Relaxed structures: LiCr3O8

In LiCr3O8, the spins of the Cr atoms were started parallel, alternating in sign from one plane of Cr to the next, or absent. Indices refer to the conventional cell of the ordered crystal (Pnnm). The atoms, the lattice and the sizes of the moments relaxed in each state.

LiCr3O8 (Pnnm), spins ferromagnetic, relaxed in r2SCAN:
{"group": "Pnnm", "cell": {"a": 6.223, "b": 8.204, "c": 5.447}, "sites": [["Cr", "2a", 0, 0, 0], ["Cr", "4g", 0.2315, 0.8529, 0.5], ["Li", "2d", 0, 0.5, 0.5], ["O", "4g", 0.0248, 0.7429, 0.5], ["O", "4g", 0.0538, 0.2352, 0], ["O", "8h", 0.2281, 0.9706, 0.2465]]}

LiCr3O8 (Pnnm), spins ferromagnetic, relaxed in PBEsol:
{"group": "Pnnm", "cell": {"a": 6.223, "b": 8.208, "c": 5.424}, "sites": [["Cr", "2a", 0, 0, 0], ["Cr", "4g", 0.227, 0.8503, 0.5], ["Li", "2d", 0, 0.5, 0.5], ["O", "4g", 0.0192, 0.7405, 0.5], ["O", "4g", 0.0584, 0.2306, 0], ["O", "8h", 0.2239, 0.9686, 0.2445]]}

LiCr3O8 (Pnnm), spins alternating (001) planes, relaxed in r2SCAN:
{"group": "Pnnm", "cell": {"a": 6.217, "b": 8.202, "c": 5.45}, "sites": [["Cr", "2b", 0, 0, 0.5], ["Cr", "4g", 0.2313, 0.147, 0], ["Li", "2c", 0, 0.5, 0], ["O", "4g", 0.0242, 0.2569, 0], ["O", "4g", 0.0542, 0.7652, 0.5], ["O", "8h", 0.2279, 0.0293, 0.2534]]}

LiCr3O8 (Pnnm), spins alternating (001) planes, relaxed in PBEsol:
{"group": "Pnnm", "cell": {"a": 6.207, "b": 8.206, "c": 5.433}, "sites": [["Cr", "2b", 0, 0, 0.5], ["Cr", "4g", 0.2261, 0.1497, 0], ["Li", "2c", 0, 0.5, 0], ["O", "4g", 0.0174, 0.2589, 0], ["O", "4g", 0.0598, 0.7708, 0.5], ["O", "8h", 0.2233, 0.0314, 0.2551]]}

LiCr3O8 (Pnnm), no spin, relaxed in r2SCAN:
{"group": "Pnnm", "cell": {"a": 6.133, "b": 8.187, "c": 5.445}, "sites": [["Cr", "2a", 0, 0, 0], ["Cr", "4g", 0.2231, 0.8494, 0.5], ["Li", "2d", 0, 0.5, 0.5], ["O", "4g", 0.0119, 0.7407, 0.5], ["O", "4g", 0.0615, 0.2251, 0], ["O", "8h", 0.2175, 0.9678, 0.2423]]}

LiCr3O8 (Pnnm), no spin, relaxed in PBEsol:
{"group": "Pnnm", "cell": {"a": 6.16, "b": 8.207, "c": 5.435}, "sites": [["Cr", "2a", 0, 0, 0], ["Cr", "4g", 0.2199, 0.8474, 0.5], ["Li", "2d", 0, 0.5, 0.5], ["O", "4g", 0.0087, 0.7391, 0.5], ["O", "4g", 0.0664, 0.2215, 0], ["O", "8h", 0.215, 0.9656, 0.2417]]}
